Relaxed structures: Ti2NbIn

In Ti2NbIn, one In atom in 8 was replaced by Zn or Pb. All runs used one cell of 32 atoms, in which the atoms and the lattice relaxed.

Ti2NbIn (Fm-3m), relaxed in r2SCAN+SOC:
{"group": "Fm-3m", "cell": {"a": 6.593}, "sites": [["In", "4b", 0, 0, 0.5], ["Nb", "4a", 0, 0, 0], ["Ti", "8c", 0.25, 0.25, 0.25]]}

Ti2NbIn (Fm-3m), relaxed in HSE06:
{"group": "Fm-3m", "cell": {"a": 6.576}, "sites": [["In", "4b", 0, 0, 0.5], ["Nb", "4a", 0, 0, 0], ["Ti", "8c", 0.25, 0.25, 0.25]]}

Ti2NbIn (Fm-3m), relaxed in HSE12s:
{"group": "Fm-3m", "cell": {"a": 6.575}, "sites": [["In", "4b", 0, 0, 0.5], ["Nb", "4a", 0, 0, 0], ["Ti", "8c", 0.25, 0.25, 0.25]]}

Zn substituting for In in Ti2NbIn (Fm-3m), 1 in 8, relaxed in r2SCAN:
{"group": "Fm-3m", "cell": {"a": 13.14}, "sites": [["In", "4a", 0, 0, 0], ["In", "24d", 0, 0.25, 0.25], ["Nb", "8c", 0.25, 0.25, 0.25], ["Nb", "24e", 0, 0, 0.2492], ["Ti", "32f", 0.1215, 0.1215, 0.3785], ["Ti", "32f", 0.1251, 0.1251, 0.1251], ["Zn", "4b", 0, 0, 0.5]]}

Zn substituting for In in Ti2NbIn (Fm-3m), 1 in 8, relaxed in PBEsol:
{"group": "Fm-3m", "cell": {"a": 13.019}, "sites": [["In", "4a", 0, 0, 0], ["In", "24d", 0, 0.25, 0.25], ["Nb", "8c", 0.25, 0.25, 0.25], ["Nb", "24e", 0, 0, 0.2491], ["Ti", "32f", 0.1215, 0.1215, 0.3785], ["Ti", "32f", 0.1252, 0.1252, 0.1252], ["Zn", "4b", 0, 0, 0.5]]}

Zn substituting for In in Ti2NbIn (Fm-3m), 1 in 8, relaxed in r2SCAN+SOC:
{"group": "Fm-3m", "cell": {"a": 13.138}, "sites": [["In", "4a", 0, 0, 0], ["In", "24d", 0, 0.25, 0.25], ["Nb", "8c", 0.25, 0.25, 0.25], ["Nb", "24e", 0, 0, 0.2492], ["Ti", "32f", 0.1215, 0.1215, 0.3785], ["Ti", "32f", 0.1251, 0.1251, 0.1251], ["Zn", "4b", 0, 0, 0.5]]}

Zn substituting for In in Ti2NbIn (Fm-3m), 1 in 8, relaxed in HSE06:
{"group": "Fm-3m", "cell": {"a": 13.107}, "sites": [["In", "4a", 0, 0, 0], ["In", "24d", 0, 0.25, 0.25], ["Nb", "8c", 0.25, 0.25, 0.25], ["Nb", "24e", 0, 0, 0.2491], ["Ti", "32f", 0.1217, 0.1217, 0.3783], ["Ti", "32f", 0.1251, 0.1251, 0.1251], ["Zn", "4b", 0, 0, 0.5]]}

Pb substituting for In in Ti2NbIn (Fm-3m), 1 in 8, relaxed in r2SCAN:
{"group": "Fm-3m", "cell": {"a": 13.201}, "sites": [["In", "4a", 0, 0, 0], ["In", "24d", 0, 0.25, 0.25], ["Nb", "8c", 0.25, 0.25, 0.25], ["Nb", "24e", 0, 0, 0.25], ["Pb", "4b", 0, 0, 0.5], ["Ti", "32f", 0.1249, 0.1249, 0.1249], ["Ti", "32f", 0.126, 0.126, 0.374]]}

Pb substituting for In in Ti2NbIn (Fm-3m), 1 in 8, relaxed in PBEsol:
{"group": "Fm-3m", "cell": {"a": 13.081}, "sites": [["In", "4a", 0, 0, 0], ["In", "24d", 0, 0.25, 0.25], ["Nb", "8c", 0.25, 0.25, 0.25], ["Nb", "24e", 0, 0, 0.25], ["Pb", "4b", 0, 0, 0.5], ["Ti", "32f", 0.1249, 0.1249, 0.1249], ["Ti", "32f", 0.1261, 0.1261, 0.3739]]}

Pb substituting for In in Ti2NbIn (Fm-3m), 1 in 8, relaxed in r2SCAN+SOC:
{"group": "Fm-3m", "cell": {"a": 13.197}, "sites": [["In", "4a", 0, 0, 0], ["In", "24d", 0, 0.25, 0.25], ["Nb", "8c", 0.25, 0.25, 0.25], ["Nb", "24e", 0, 0, 0.25], ["Pb", "4b", 0, 0, 0.5], ["Ti", "32f", 0.1249, 0.1249, 0.1249], ["Ti", "32f", 0.1259, 0.1259, 0.3741]]}

Pb substituting for In in Ti2NbIn (Fm-3m), 1 in 8, relaxed in HSE06:
{"group": "Fm-3m", "cell": {"a": 13.161}, "sites": [["In", "4a", 0, 0, 0], ["In", "24d", 0, 0.25, 0.25], ["Nb", "8c", 0.25, 0.25, 0.25], ["Nb", "24e", 0, 0, 0.2501], ["Pb", "4b", 0, 0, 0.5], ["Ti", "32f", 0.1249, 0.1249, 0.1249], ["Ti", "32f", 0.126, 0.126, 0.374]]}

Pb substituting for In in Ti2NbIn (Fm-3m), 1 in 8, relaxed in HSE12s:
{"group": "Fm-3m", "cell": {"a": 13.158}, "sites": [["In", "4a", 0, 0, 0], ["In", "24d", 0, 0.25, 0.25], ["Nb", "8c", 0.25, 0.25, 0.25], ["Nb", "24e", 0, 0, 0.2502], ["Pb", "4b", 0, 0, 0.5], ["Ti", "32f", 0.1249, 0.1249, 0.1249], ["Ti", "32f", 0.126, 0.126, 0.374]]}
